Computed properties of RbAlSbH (P3m1)

RbAlSbH was derived from RbGaSbH (P3m1) by replacing Ga by Al.

Method
We optimised the atoms and lattice with plane-wave r2SCAN in our DFT code, keeping the symmetry. We then ran the hybrid HSE06 (VASP) on the result. For comparison we relaxed it with PBEsol (our DFT code) and the machine-learned potential SevenNet-0+D3(BJ).

Computing times, on virtual CPUs of a shared AMD EPYC server
Method | k-points | One run
r2SCAN (our DFT code) | 8×8×5 | 28 s on 1 CPU
PBEsol (our DFT code) | 8×8×5 | 27 s on 1 CPU
HLE17 (VASP) | 8×8×5 | not given
HSEsol (VASP) | 5×5×3 | not given
HSE06 (VASP) | 5×5×3 | not given
SevenNet-0+D3(BJ) | n/a | under 1 s on 1 CPU
One run is the wall time to compute the 4-atom cell from scratch, at fixed geometry with those k-points, plus any analysis of its bands, orbitals and charges, which differs between methods.

Spin-orbit coupling is left out of the properties listed below, though the crystal holds Sb.

Structure
data_RbAlSbH
_symmetry_space_group_name_H-M 'P3m1'
_symmetry_Int_Tables_number 156
_cell_length_a 4.428
_cell_length_b 4.428
_cell_length_c 6.324
_cell_angle_alpha 90
_cell_angle_beta 90
_cell_angle_gamma 120
loop_
_atom_site_label
_atom_site_fract_x
_atom_site_fract_y
_atom_site_fract_z
H1 0.3333 0.6667 0.1615
Al1 0.3333 0.6667 0.4219
Rb1 0 0 0.9948
Sb1 0.6667 0.3333 0.5574

Rb has 3 H at 2.77 Å; Al has 1 H at 1.65 and 3 Sb at 2.70 Å.

Properties
Property | r2SCAN | HSE06 | PBEsol | SevenNet-0+D3(BJ)
Band gap (eV) | 2.15 | 2.37 | 1.70 | n/a
Formation energy (eV/atom) | −0.473 | n/a | −0.346 | −0.388
Volume per atom (Å³) | 26.84 | n/a | 26.12 | 26.82
Mean static permittivity | 9.1 | n/a | 10.3 | n/a
Bulk modulus (GPa) | n/a | n/a | 27 | 28
Harmonic-mean electron mass (m_e) | n/a | n/a | 0.139 | n/a

In r2SCAN the gap is direct; the valence edge is mainly Sb p and Al p; the conduction edge is mainly Al s and Sb s. The cohesive energies that follow leave out zero-point motion and spin-orbit coupling. Auxiliary-field quantum Monte Carlo (AFQMC, in our DFT code with VASP) gives a cohesive energy of 2.85 ± 0.06 eV/atom at the r2SCAN geometry, while PBEsol gives 2.86, r2SCAN gives 2.77, Hartree-Fock gives 1.72 and the RPA on Hartree-Fock's orbitals gives 2.59.

Stability
At 0 K, r2SCAN finds no imaginary vibration at the zone centre.